Magnetic moments of YMn4As12 (Im-3)

The starting structure is that of EuRu4Sb12 (Im-3), with Ru replaced by Mn, Sb replaced by As, and Eu replaced by Y.

VASP relaxed the atoms and the lattice in PBE, with PBE PAW potentials (Mn_pv, As, Y_sv), a 520 eV cutoff, Gaussian smearing of 0.1 eV and 5×5×5 k-points along the computed cell's own vectors. The spins are collinear and spin–orbit coupling is left out, so no moment has an orbital part. An atom's moment is the part within a sphere round it, so the atoms' moments needn't add up to the cell's. In a test, such moments on V to Ni lay typically 0.2 to 0.4 μB from measured ordered moments. In a test, a search of spin orders like the one below ended with antiparallel spins for three in four known antiferromagnets, and with parallel ones for seven in eight ferromagnets.

Computing times, on virtual CPUs of a shared server
Method | k-points | Work | Runs | Total CPU time
PBE (VASP) | 5×5×5 | 1 cell of 17 atoms, relaxed | 4 | 94 min
A total includes any relaxation, mostly from another method's geometry, and further runs for band edges, spin states, other properties or references, whose cells and meshes can differ.

The PBE formation energy is against the pure elements, each relaxed by the same method, and has no fitted corrections. In a test on known compounds, such values lay typically 0.05 eV per atom from measured enthalpies, and over 0.18 in one case of ten. It doesn't show whether the crystal is stable against other compounds.

The crystal is cubic (Im-3). Its 17-atom cell in extended XYZ format, in Å:
17
Lattice="-4.2355 4.2355 4.2355 4.2355 -4.2355 4.2355 4.2355 4.2355 -4.2355" pbc="T T T"
Mn 2.118 2.118 -2.118
Mn -2.118 2.118 2.118
Mn 2.118 -2.118 2.118
Mn 2.118 2.118 2.118
As 2.946 4.236 -1.35
As 1.29 0 5.585
As -1.35 2.946 4.236
As 4.236 1.35 2.946
As 1.35 2.946 4.236
As 0 2.886 1.29
As 5.585 1.29 0
As 0 5.585 1.29
As 4.236 -1.35 2.946
As 2.886 1.29 0
As 2.946 4.236 1.35
As 1.29 0 2.886
Y 0 0 0

Spin moments in μB, in the same order of atoms:
PBE: 1.53 1.53 1.53 1.53 −0.06 −0.06 −0.06 −0.06 −0.06 −0.06 −0.06 −0.06 −0.06 −0.06 −0.06 −0.06 −0.21

Net spin moment of the 17-atom cell: PBE gives 4.98 μB
Formation energy: PBE gives −0.277 eV/atom
Volume: PBE gives 17.88 Å³ per atom

In PBE the state given has parallel spins, and no gap or one of under 0.1 eV. Its spins started with sizes of 4 μB on Mn. The crystal was first relaxed from a start with parallel spins, and two other patterns of signs were then tried at that geometry. The first state is the one given. The nearest other had antiparallel spins that don't cancel, with a net moment of 2.93 μB for this cell, and lay 43 meV per atom of Mn above it. An order that wasn't tried may lie lower. The relaxation kept the symmetry of the atoms and their starting spins. Any distortions of under 0.02 Å were then averaged out.